Relaxed structures: Ag9Ga2Sn

One point defect at a time was put into Ag9Ga2Sn: Ga vacancy; Ag vacancy (site 2 of 4); Ag vacancy (site 4 of 4). The perfect cell has 24 atoms. Its lattice was held, and the atoms relaxed.

Ag9Ga2Sn (P4/mmm), relaxed in r2SCAN (VASP):
{"group": "P4/mmm", "cell": {"a": 4.177, "c": 12.098}, "sites": [["Ag", "1a", 0, 0, 0], ["Ag", "2e", 0, 0.5, 0.5], ["Ag", "2g", 0, 0, 0.3388], ["Ag", "4i", 0, 0.5, 0.1769], ["Ga", "2h", 0.5, 0.5, 0.3375], ["Sn", "1c", 0.5, 0.5, 0]]}

Ag9Ga2Sn (P4/mmm), relaxed in PBEsol (VASP):
{"group": "P4/mmm", "cell": {"a": 4.123, "c": 11.994}, "sites": [["Ag", "1a", 0, 0, 0], ["Ag", "2e", 0, 0.5, 0.5], ["Ag", "2g", 0, 0, 0.3384], ["Ag", "4i", 0, 0.5, 0.1763], ["Ga", "2h", 0.5, 0.5, 0.3373], ["Sn", "1c", 0.5, 0.5, 0]]}

A neutral Ga vacancy in Ag9Ga2Sn (P4/mmm), 24-atom cell, relaxed in r2SCAN (VASP):
{"group": "I4mm", "cell": {"a": 5.908, "c": 24.196}, "sites": [["Ag", "4b", 0, 0.5, 0.0002], ["Ag", "4b", 0, 0.5, 0.1693], ["Ag", "4b", 0, 0.5, 0.3301], ["Ag", "8c", 0.2492, 0.2492, 0.0895], ["Ag", "8c", 0.2493, 0.2493, 0.4119], ["Ag", "8c", 0.2494, 0.2494, 0.2487], ["Ga", "2a", 0, 0, 0.3283], ["Ga", "2a", 0, 0, 0.6685], ["Ga", "2a", 0, 0, 0.8329], ["Sn", "2a", 0, 0, 0.0018], ["Sn", "2a", 0, 0, 0.4998]]}

A neutral Ga vacancy in Ag9Ga2Sn (P4/mmm), 24-atom cell, relaxed in PBEsol (VASP):
{"group": "I4mm", "cell": {"a": 5.83, "c": 23.988}, "sites": [["Ag", "4b", 0, 0.5, 0.0003], ["Ag", "4b", 0, 0.5, 0.1692], ["Ag", "4b", 0, 0.5, 0.3301], ["Ag", "8c", 0.2489, 0.2489, 0.0894], ["Ag", "8c", 0.2491, 0.2491, 0.2487], ["Ag", "8c", 0.2495, 0.2495, 0.412], ["Ga", "2a", 0, 0, 0.3287], ["Ga", "2a", 0, 0, 0.6685], ["Ga", "2a", 0, 0, 0.8322], ["Sn", "2a", 0, 0, 0.0014], ["Sn", "2a", 0, 0, 0.5002]]}

A neutral Ag vacancy (site 2 of 4) in Ag9Ga2Sn (P4/mmm), 24-atom cell, relaxed in r2SCAN (VASP):
{"group": "Fmmm", "cell": {"a": 8.354, "b": 8.354, "c": 24.196}, "sites": [["Ag", "4b", 0, 0, 0.5], ["Ag", "8d", 0.25, 0, 0.25], ["Ag", "8e", 0.25, 0.25, 0], ["Ag", "8i", 0, 0, 0.1618], ["Ag", "8i", 0, 0, 0.3413], ["Ag", "16j", 0.25, 0.25, 0.1604], ["Ag", "16n", 0.237, 0, 0.0779], ["Ga", "16m", 0, 0.2489, 0.0786], ["Sn", "8c", 0, 0.25, 0.25]]}

A neutral Ag vacancy (site 2 of 4) in Ag9Ga2Sn (P4/mmm), 24-atom cell, relaxed in PBEsol (VASP):
{"group": "Fmmm", "cell": {"a": 8.245, "b": 8.245, "c": 23.988}, "sites": [["Ag", "4b", 0, 0, 0.5], ["Ag", "8d", 0.25, 0, 0.25], ["Ag", "8e", 0.25, 0.25, 0], ["Ag", "8i", 0, 0, 0.1618], ["Ag", "8i", 0, 0, 0.3405], ["Ag", "16j", 0.25, 0.25, 0.1606], ["Ag", "16n", 0.239, 0, 0.0782], ["Ga", "16m", 0, 0.2475, 0.0787], ["Sn", "8c", 0, 0.25, 0.25]]}

A neutral Ag vacancy (site 4 of 4) in Ag9Ga2Sn (P4/mmm), 24-atom cell, relaxed in r2SCAN (VASP):
23
Lattice="-4.1772 4.1772 0 -4.1772 -4.1772 0 4.1772 0 12.098" pbc="T T T"
Ag -4.177 0.035 0.024
Ag -4.177 4.142 0.024
Sn -6.189 -2.089 0.08
Sn -2.166 -2.089 0.08
Ag -6.266 0 2.125
Ag -2.089 0 2.125
Ag -4.177 2.089 2.191
Ga -2.122 -2.089 4.015
Ag -4.177 -0.106 4.039
Ag 0 0.106 4.039
Ga -2.055 2.089 4.015
Ag -6.266 0 6.029
Ag -2.089 0 6.029
Ag -4.177 2.089 5.986
Ag 0 2.089 6.05
Ga -2.087 -2.089 8.025
Ag -4.177 0 8
Ag 0 0 8
Ga -2.091 2.089 8.025
Ag 0 -2.089 9.979
Ag -2.089 0 9.973
Ag 2.089 0 9.973
Ag 0 2.089 10.018

A neutral Ag vacancy (site 4 of 4) in Ag9Ga2Sn (P4/mmm), 24-atom cell, relaxed in PBEsol (VASP):
23
Lattice="-4.1226 4.1226 0 -4.1226 -4.1226 0 4.1226 0 11.9938" pbc="T T T"
Ag -4.123 0.058 0.018
Ag -4.123 4.065 0.018
Sn -6.086 -2.061 0.084
Sn -2.159 -2.061 0.084
Ag -6.184 0 2.103
Ag -2.061 0 2.103
Ag -4.123 2.061 2.162
Ga -2.098 -2.061 3.981
Ag -4.123 -0.093 4.006
Ag 0 0.093 4.006
Ga -2.025 2.061 3.981
Ag -4.123 2.061 5.946
Ag -6.184 0 5.976
Ag -2.061 0 5.976
Ag 0 2.061 5.995
Ag -4.123 -0.001 7.933
Ag 0 0.001 7.933
Ga -2.058 -2.061 7.955
Ga -2.065 2.061 7.955
Ag 0 -2.061 9.895
Ag -2.061 0 9.895
Ag 2.061 0 9.895
Ag 0 2.061 9.924
